Computed properties of Hf3MoS5Te3 (P3m1)

This crystal was modelled from Hf3ZrS5Te3 (P3m1; itself made from HfS2 by substitution) by replacing Zr by Mo.

The geometry is from rev-vdW-DF2 (VASP, 450 eV cutoff) under symmetry constraints.

Computing times, on virtual CPUs of a shared Intel Xeon server
Method | k-points | One run
rev-vdW-DF2 (VASP) | 9×9×1 | 3.1 min on 8 CPUs
MS-PBEl (VASP) | 9×9×1 | 10 min on 1 CPU
HSEsol (VASP) | 8×8×1 | 8.9 min on 16 CPUs
HSE06 (VASP) | 8×8×1 | 7.9 min on 16 CPUs
One run is the wall time to compute the 12-atom cell from scratch, at fixed geometry with those k-points, plus any analysis of its bands, orbitals and charges, which differs between methods. HSEsol (VASP) takes its exact exchange from every second k-point along each axis. HSE06 (VASP) takes its exact exchange from every second k-point along each axis.

A machine-learned potential finds that this structure, once disturbed, distorts and gains at least 35 meV per atom. The formation energy's elemental references include the S8 molecule. The density of states is a broadened average over interpolated bands, and can be 20% or more from the value at the Fermi level itself.

The crystal is trigonal (P3m1). Its primitive cell in POSCAR format:
Hf3MoS5Te3
1.0
1.8077 -3.131 0
1.8077 3.131 0
0 0 24.87
S Mo Te Hf
5 1 3 3
Direct
0.3333 0.6667 0.0636
0.6667 0.3333 0.4345
0.3333 0.6667 0.3176
0.3333 0.6667 0.5518
0.3333 0.6667 0.8129
0 0 0.0124
0.6667 0.3333 0.1819
0.6667 0.3333 0.6767
0.6667 0.3333 0.9375
0 0 0.2619
0 0 0.4929
0 0 0.7564

Formation energy (eV/atom): rev-vdW-DF2 gives −1.130
Volume per atom (Å³): rev-vdW-DF2 gives 23.46
Density of states within 0.4 eV of E_F (states/eV per atom): rev-vdW-DF2 gives 0.42

It has no band gap in rev-vdW-DF2, and the states at the Fermi level are mainly Mo d and Hf d. It has none in HSEsol or HSE06 either.